Relaxed structures: Ti3Nb2Al3

Biaxial strain was applied to Ti3Nb2Al3 in the (10-10) plane. Positive strain is tensile. Indices refer to the conventional cell of the ordered crystal (P63/mcm). The atoms and the rest of the lattice relaxed, so that the only stress is the imposed one.

Ti3Nb2Al3 (P63/mcm), -1.5% biaxial strain in the (10-10) plane, relaxed in PBEsol (VASP):
{"group": "Cmcm", "cell": {"a": 13.699, "b": 7.668, "c": 5.088}, "sites": [["Al", "4c", 0, 0.3976, 0.25], ["Al", "8g", 0.1964, 0.1935, 0.75], ["Nb", "8e", 0.1653, 0.5, 0], ["Ti", "4c", 0, 0.2302, 0.75], ["Ti", "8g", 0.1203, 0.1243, 0.25]]}

Ti3Nb2Al3 (P63/mcm), -0.75% biaxial strain in the (10-10) plane, relaxed in PBEsol (VASP):
{"group": "Cmcm", "cell": {"a": 13.594, "b": 7.726, "c": 5.127}, "sites": [["Al", "4c", 0, 0.3958, 0.25], ["Al", "8g", 0.1964, 0.1949, 0.75], ["Nb", "8e", 0.166, 0.5, 0], ["Ti", "4c", 0, 0.2348, 0.75], ["Ti", "8g", 0.1202, 0.1224, 0.25]]}

Ti3Nb2Al3 (P63/mcm), +0.75% biaxial strain in the (10-10) plane, relaxed in PBEsol (VASP):
{"group": "Cmcm", "cell": {"a": 13.372, "b": 7.843, "c": 5.204}, "sites": [["Al", "4c", 0, 0.3901, 0.75], ["Al", "8g", 0.197, 0.1984, 0.25], ["Nb", "8e", 0.1672, 0.5, 0], ["Ti", "4c", 0, 0.2451, 0.25], ["Ti", "8g", 0.1197, 0.1172, 0.75]]}

Ti3Nb2Al3 (P63/mcm), +1.5% biaxial strain in the (10-10) plane, relaxed in PBEsol (VASP):
{"group": "Cmcm", "cell": {"a": 13.269, "b": 7.902, "c": 5.243}, "sites": [["Al", "4c", 0, 0.3868, 0.75], ["Al", "8g", 0.1974, 0.2, 0.25], ["Nb", "8e", 0.1676, 0.5, 0], ["Ti", "4c", 0, 0.2501, 0.25], ["Ti", "8g", 0.1196, 0.1147, 0.75]]}

Ti3Nb2Al3 (P63/mcm), +1.5% biaxial strain in the (10-10) plane, other dimensions held, relaxed in PBEsol (VASP):
{"group": "Cmcm", "cell": {"a": 13.484, "b": 7.902, "c": 5.243}, "sites": [["Al", "4c", 0, 0.3902, 0.75], ["Al", "8g", 0.1969, 0.1982, 0.25], ["Nb", "8e", 0.1672, 0.5, 0], ["Ti", "4c", 0, 0.2465, 0.25], ["Ti", "8g", 0.1206, 0.1182, 0.75]]}
